Relaxed structures: Cu2CdGeSe2S2

In Cu2CdGeSe2S2, every Cu atom was replaced by Li, Ag or Au. Each began in the structure of Cu2CdGeSe2S2, and the atoms and the lattice relaxed within its symmetry.

Cu2CdGeSe2S2 (P1), relaxed in HSE06:
8
Lattice="-2.8053 2.8173 5.6074 2.7787 -2.7685 5.5699 2.8057 2.7689 -5.5831" pbc="T T T"
Se 1.354 1.27 -1.468
Cu 0.015 5.436 0.021
S 1.274 4.232 1.53
Cu 2.661 0.042 2.787
Ge 0.06 2.822 2.807
S 1.437 1.562 4.08
Cd -0.003 0.124 5.59
Se 1.528 -1.424 7.048

Li2CdGeSe2S2 (P1), relaxed in PBEsol:
8
Lattice="-2.863 2.9213 5.4656 2.9064 -2.8472 5.4527 2.8622 2.8463 -5.4303" pbc="T T T"
Se 1.462 1.293 -1.401
Li 0.004 5.609 0.036
S 1.329 4.289 1.503
Li 2.782 0.052 2.737
Ge 0.075 2.923 2.749
S 1.405 1.641 4.011
Cd 0.02 0.115 5.459
Se 1.66 -1.357 6.864

Li2CdGeSe2S2 (P1), relaxed in r2SCAN:
8
Lattice="-2.8919 2.9406 5.5118 2.9176 -2.865 5.4888 2.8913 2.8642 -5.4757" pbc="T T T"
Se 1.496 1.288 -1.424
Li 0.002 5.663 0.036
S 1.317 4.302 1.517
Li 2.798 0.045 2.754
Ge 0.073 2.937 2.769
S 1.402 1.661 4.031
Cd 0.011 0.119 5.501
Se 1.664 -1.355 6.926

Ag2CdGeSe2S2 (P1), relaxed in PBEsol:
8
Lattice="-2.9074 2.9486 5.6364 2.9261 -2.8831 5.6147 2.903 2.8785 -5.6046" pbc="T T T"
Se 1.496 1.347 -1.481
Ag 0.036 5.594 0.013
S 1.386 4.285 1.589
Ag 2.825 0.129 2.812
Ge 0.053 2.96 2.834
S 1.325 1.626 4.139
Cd -0.016 0.092 5.641
Se 1.664 -1.341 7.05

Ag2CdGeSe2S2 (P1), relaxed in r2SCAN:
8
Lattice="-2.9541 2.9904 5.6193 2.9837 -2.9343 5.6087 2.9491 2.9291 -5.5931" pbc="T T T"
Se 1.553 1.351 -1.485
Ag 0.037 5.665 0.003
S 1.399 4.317 1.604
Ag 2.896 0.145 2.812
Ge 0.054 3.004 2.825
S 1.304 1.664 4.121
Cd -0.018 0.083 5.632
Se 1.721 -1.326 7.034

Au2CdGeSe2S2 (P1), relaxed in PBEsol:
8
Lattice="-3.1143 3.0461 4.8385 3.1713 -3.13 4.9178 3.1181 3.1321 -4.8948" pbc="T T T"
Se 1.392 1.403 -1.584
Cd 3.013 2.839 -0.116
Se 4.919 1.302 1.043
S 1.516 4.178 1.52
Ge -0.144 2.898 2.338
Au 2.97 1.336 2.529
S 1.11 1.737 3.841
Au -2.1 2.719 4.941

Au2CdGeSe2S2 (P1), relaxed in r2SCAN:
8
Lattice="-3.1666 3.1455 4.9639 3.2518 -3.2003 5.0427 3.1241 3.1553 -5.0019" pbc="T T T"
Se 1.465 1.354 -1.569
Cd 3.035 2.884 -0.094
S 1.48 4.223 1.538
Ge -0.152 2.971 2.414
Au 2.986 1.377 2.596
S 1.09 1.771 3.883
Au -2.108 2.771 5.081
Se 1.833 -1.775 6.131
